Relaxed structures: ZrVSi

Films of ZrVSi with (100) faces were cut to different thicknesses. Each has the bulk's composition, and bare surfaces. The in-plane lattice was held at the bulk's, and all atoms relaxed.

The (100) surface of ZrVSi (P4/nmm), 3.7 Å film, relaxed in PBE (Quantum ESPRESSO):
6
Lattice="3.6872 0 0 0 7.2358 0 0 0 14.845" pbc="T T F"
Si 1.844 1.758 6.49
V 0 0.057 6.602
Zr 1.844 4.642 6.66
Zr 0 2.594 8.185
V 1.844 7.179 8.243
Si 0 5.478 8.355

The (100) surface of ZrVSi (P4/nmm), 5.5 Å film, relaxed in PBE (Quantum ESPRESSO):
9
Lattice="3.6872 0 0 0 7.2358 0 0 0 16.69" pbc="T T F"
Si 1.844 1.755 6.483
Zr 1.844 4.694 6.562
V 0 7.234 6.648
Zr 0 2.62 8.345
Si 0 5.4 8.345
V 1.844 7.212 8.345
V 0 7.234 10.042
Zr 1.844 4.694 10.128
Si 1.844 1.755 10.207

The (100) surface of ZrVSi (P4/nmm), 7.4 Å film, relaxed in PBE (Quantum ESPRESSO):
12
Lattice="3.6872 0 0 0 7.2358 0 0 0 18.5351" pbc="T T F"
Si 1.844 1.686 6.476
Zr 1.844 4.699 6.599
V 0 0.003 6.692
Zr 0 2.6 8.279
Si 0 5.392 8.388
V 1.844 7.182 8.399
V 0 0.054 10.136
Si 1.844 1.844 10.148
Zr 1.844 4.636 10.256
V 1.844 7.233 11.843
Zr 0 2.537 11.936
Si 0 5.55 12.059

The (100) surface of ZrVSi (P4/nmm), 9.2 Å film, relaxed in PBE (Quantum ESPRESSO):
15
Lattice="3.6872 0 0 0 7.2358 0 0 0 20.3801" pbc="T T F"
Si 1.844 1.713 6.489
Zr 1.844 4.695 6.592
V 0 0.003 6.663
Zr 0 2.617 8.307
Si 0 5.428 8.365
V 1.844 7.22 8.402
V 0 0.02 10.19
Si 1.844 1.821 10.19
Zr 1.844 4.639 10.19
Si 0 5.428 12.015
V 1.844 7.22 11.978
Zr 0 2.617 12.073
V 0 0.003 13.717
Zr 1.844 4.695 13.788
Si 1.844 1.713 13.892
